Computed properties of MgPtCuGa (F-43m)

MgPtCuGa was modelled from MgPtCuIn (F-43m) by replacing In by Ga.

How was it computed?
Our DFT code relaxed the cell in r2SCAN, with our DFT code's soft PAW datasets, plane waves to 500 eV, Gaussian smearing of 0.1 eV. A copy was also relaxed with the hybrid HSE06 (our DFT code), PBEsol (VASP) and PBEsol+SOC (our DFT code).

Computing times, on virtual CPUs of a shared AMD EPYC server
Method | k-points | One run
r2SCAN (our DFT code) | 10×10×10 | 35 s on 1 CPU
r2SCAN (VASP) | 10×10×10 | not given
PBEsol (VASP) | 10×10×10 | not given
PBEsol+SOC (our DFT code) | 10×10×10 | 29 s on 1 CPU
MS2 (GPAW) | 10×10×10 | not given
HSE06 (our DFT code) | 8×8×8 | 62 s on 2 CPUs
RPA@r2SCAN (VASP) | n/a | not given
One run is the wall time to compute the 4-atom cell from scratch, at fixed geometry with those k-points, plus any analysis of its bands, orbitals and charges, which differs between methods. The RPA's time for a cell covers about twenty starts of its program, on the primitive cell and several k-meshes, which count as one run.

The Fermi velocity is from interpolated bands, which at times puts it 10 to 20% too low. HSE06 tends to make a metal's bands too wide and its moments too large, so a GGA is often nearer to measurement. The density of states is a broadened average over interpolated bands, and can be 20% or more from the value at the Fermi level itself.

Where are the atoms?
The crystal is cubic (F-43m). Its primitive cell in extended XYZ format, in Å:
4
Lattice="0 3.0705 3.0705 3.0705 0 3.0705 3.0705 3.0705 0" pbc="T T T"
Mg 0 0 0
Cu 1.535 1.535 1.535
Ga 3.07 3.07 3.07
Pt 4.606 4.606 4.606

What does the calculation predict?
Property | r2SCAN | HSE06 | PBEsol | PBEsol+SOC
Formation energy (eV/atom) | −0.496 | −0.590 | −0.474 | −0.444
Volume per atom (Å³) | 14.47 | 14.66 | 14.36 | 14.32
Bulk modulus (GPa) | n/a | 127 | 135 | 135
Density of states at E_F (states/eV per atom) | 0.28 | 0.25 | 0.30 | 0.30
Shear modulus (GPa) | n/a | 35 | 29 | 28
Highest phonon at Γ (cm⁻¹) | 296 | 290 | 298 | 299
Mean Fermi velocity (10⁵ m/s) | 11.2 | 12.8 | 10.7 | 10.1

It has no band gap in r2SCAN. It has none in HSE06 either.

What is known of its stability?
At 0 K, r2SCAN finds no imaginary vibration at the zone centre, though the machine-learned potential PET-OMAD-S finds a vibration that is very soft or unstable. The RPA's numerical error is about 5 meV per atom in a crystal with a clear gap and 15 in one without, or at times three times that, so it doesn't resolve smaller differences. In RPA@r2SCAN (VASP), at the r2SCAN geometry, this crystal's formation energy from the elements is −0.497 eV/atom.